Relaxed structures: LaIrSi3

Biaxial strain was applied to LaIrSi3 in the (001) plane. Positive strain is tensile. The atoms and the rest of the lattice relaxed, so that the only stress is the imposed one.

LaIrSi3 (I4mm), relaxed in PW91 (SIESTA):
{"group": "I4mm", "cell": {"a": 4.316, "c": 9.922}, "sites": [["Ir", "2a", 0, 0, 0.6538], ["La", "2a", 0, 0, 0.9994], ["Si", "2a", 0, 0, 0.4112], ["Si", "4b", 0, 0.5, 0.2625]]}

LaIrSi3 (I4mm), -2% biaxial strain in the (001) plane, relaxed in PBEsol (our DFT code):
{"group": "I4mm", "cell": {"a": 4.17, "c": 9.966}, "sites": [["Ir", "2a", 0, 0, 0.6517], ["La", "2a", 0, 0, 0.9975], ["Si", "2a", 0, 0, 0.4135], ["Si", "4b", 0, 0.5, 0.2634]]}

LaIrSi3 (I4mm), -2% biaxial strain in the (001) plane, relaxed in PBE (Quantum ESPRESSO):
{"group": "I4mm", "cell": {"a": 4.212, "c": 10.044}, "sites": [["Ir", "2a", 0, 0, 0.6523], ["La", "2a", 0, 0, 0.9976], ["Si", "2a", 0, 0, 0.4133], ["Si", "4b", 0, 0.5, 0.2632]]}

LaIrSi3 (I4mm), -2% biaxial strain in the (001) plane, relaxed in PW91 (SIESTA):
{"group": "I4mm", "cell": {"a": 4.23, "c": 10.072}, "sites": [["Ir", "2a", 0, 0, 0.6521], ["La", "2a", 0, 0, 0.998], ["Si", "2a", 0, 0, 0.4124], ["Si", "4b", 0, 0.5, 0.2635]]}

LaIrSi3 (I4mm), -1% biaxial strain in the (001) plane, relaxed in PBEsol (our DFT code):
{"group": "I4mm", "cell": {"a": 4.212, "c": 9.89}, "sites": [["Ir", "2a", 0, 0, 0.6527], ["La", "2a", 0, 0, 0.9982], ["Si", "2a", 0, 0, 0.413], ["Si", "4b", 0, 0.5, 0.2628]]}

LaIrSi3 (I4mm), -1% biaxial strain in the (001) plane, relaxed in PBE (Quantum ESPRESSO):
{"group": "I4mm", "cell": {"a": 4.255, "c": 9.969}, "sites": [["Ir", "2a", 0, 0, 0.6532], ["La", "2a", 0, 0, 0.9982], ["Si", "2a", 0, 0, 0.4128], ["Si", "4b", 0, 0.5, 0.2627]]}

LaIrSi3 (I4mm), -1% biaxial strain in the (001) plane, relaxed in PW91 (SIESTA):
{"group": "I4mm", "cell": {"a": 4.273, "c": 9.994}, "sites": [["Ir", "2a", 0, 0, 0.6529], ["La", "2a", 0, 0, 0.9987], ["Si", "2a", 0, 0, 0.4118], ["Si", "4b", 0, 0.5, 0.263]]}

LaIrSi3 (I4mm), +1% biaxial strain in the (001) plane, relaxed in PBEsol (our DFT code):
{"group": "I4mm", "cell": {"a": 4.297, "c": 9.738}, "sites": [["Ir", "2a", 0, 0, 0.6546], ["La", "2a", 0, 0, 0.9997], ["Si", "2a", 0, 0, 0.4117], ["Si", "4b", 0, 0.5, 0.2618]]}

LaIrSi3 (I4mm), +1% biaxial strain in the (001) plane, relaxed in PBE (Quantum ESPRESSO):
{"group": "I4mm", "cell": {"a": 4.341, "c": 9.82}, "sites": [["Ir", "2a", 0, 0, 0.655], ["La", "2a", 0, 0, 0.9997], ["Si", "2a", 0, 0, 0.4116], ["Si", "4b", 0, 0.5, 0.2617]]}

LaIrSi3 (I4mm), +1% biaxial strain in the (001) plane, relaxed in r2SCAN (our DFT code):
{"group": "I4mm", "cell": {"a": 4.331, "c": 9.802}, "sites": [["Ir", "2a", 0, 0, 0.6553], ["La", "2a", 0, 0, 0.9993], ["Si", "2a", 0, 0, 0.4122], ["Si", "4b", 0, 0.5, 0.2614]]}

LaIrSi3 (I4mm), +1% biaxial strain in the (001) plane, relaxed in PW91 (SIESTA):
{"group": "I4mm", "cell": {"a": 4.36, "c": 9.848}, "sites": [["Ir", "2a", 0, 0, 0.6546], ["La", "2a", 0, 0, 0.0002], ["Si", "2a", 0, 0, 0.4105], ["Si", "4b", 0, 0.5, 0.2621]]}

LaIrSi3 (I4mm), +2% biaxial strain in the (001) plane, relaxed in PBEsol (our DFT code):
{"group": "I4mm", "cell": {"a": 4.34, "c": 9.662}, "sites": [["Ir", "2a", 0, 0, 0.6555], ["La", "2a", 0, 0, 0.0005], ["Si", "2a", 0, 0, 0.411], ["Si", "4b", 0, 0.5, 0.2613]]}

LaIrSi3 (I4mm), +2% biaxial strain in the (001) plane, relaxed in PBE (Quantum ESPRESSO):
{"group": "I4mm", "cell": {"a": 4.384, "c": 9.745}, "sites": [["Ir", "2a", 0, 0, 0.6558], ["La", "2a", 0, 0, 0.0005], ["Si", "2a", 0, 0, 0.4108], ["Si", "4b", 0, 0.5, 0.2612]]}

LaIrSi3 (I4mm), +2% biaxial strain in the (001) plane, relaxed in r2SCAN (our DFT code):
{"group": "I4mm", "cell": {"a": 4.374, "c": 9.732}, "sites": [["Ir", "2a", 0, 0, 0.6561], ["La", "2a", 0, 0, 0], ["Si", "2a", 0, 0, 0.4115], ["Si", "4b", 0, 0.5, 0.2609]]}

LaIrSi3 (I4mm), +2% biaxial strain in the (001) plane, relaxed in PW91 (SIESTA):
{"group": "I4mm", "cell": {"a": 4.403, "c": 9.774}, "sites": [["Ir", "2a", 0, 0, 0.6554], ["La", "2a", 0, 0, 0.0013], ["Si", "2a", 0, 0, 0.4096], ["Si", "4b", 0, 0.5, 0.2616]]}

LaIrSi3 (I4mm), +2% biaxial strain in the (001) plane, other dimensions held, relaxed in PBEsol (our DFT code):
{"group": "I4mm", "cell": {"a": 4.34, "c": 9.814}, "sites": [["Ir", "2a", 0, 0, 0.6555], ["La", "2a", 0, 0, 0.9988], ["Si", "2a", 0, 0, 0.413], ["Si", "4b", 0, 0.5, 0.2611]]}

LaIrSi3 (I4mm), +2% biaxial strain in the (001) plane, other dimensions held, relaxed in PBE (Quantum ESPRESSO):
{"group": "I4mm", "cell": {"a": 4.384, "c": 9.894}, "sites": [["Ir", "2a", 0, 0, 0.6559], ["La", "2a", 0, 0, 0.9988], ["Si", "2a", 0, 0, 0.4128], ["Si", "4b", 0, 0.5, 0.261]]}

LaIrSi3 (I4mm), +2% biaxial strain in the (001) plane, other dimensions held, relaxed in r2SCAN (our DFT code):
{"group": "I4mm", "cell": {"a": 4.374, "c": 9.872}, "sites": [["Ir", "2a", 0, 0, 0.6562], ["La", "2a", 0, 0, 0.9984], ["Si", "2a", 0, 0, 0.4134], ["Si", "4b", 0, 0.5, 0.2607]]}

LaIrSi3 (I4mm), +2% biaxial strain in the (001) plane, other dimensions held, relaxed in PW91 (SIESTA):
{"group": "I4mm", "cell": {"a": 4.403, "c": 9.923}, "sites": [["Ir", "2a", 0, 0, 0.6555], ["La", "2a", 0, 0, 0.9997], ["Si", "2a", 0, 0, 0.4115], ["Si", "4b", 0, 0.5, 0.2614]]}
